Relaxed structures: Li4SnSiP4

In Li4SnSiP4, every P atom was replaced by As or Sb. Each began in the structure of Li4SnSiP4, and the atoms and the lattice relaxed within its symmetry.

Li4SnSiAs4 (Amm2), held on the lattice of Li4SnSiP4, relaxed in PBEsol (GPAW):
{"group": "Amm2", "cell": {"a": 10.359, "b": 3.225, "c": 10.789}, "sites": [["As", "4c", 0.1798, 0, 0.7278], ["As", "4c", 0.348, 0, 0.1725], ["Li", "2a", 0, 0, 0.8665], ["Li", "2b", 0.5, 0, 0.3357], ["Li", "4c", 0.2953, 0, 0.9414], ["Si", "2b", 0.5, 0, 0.5575], ["Sn", "2a", 0, 0, 0.5571]]}
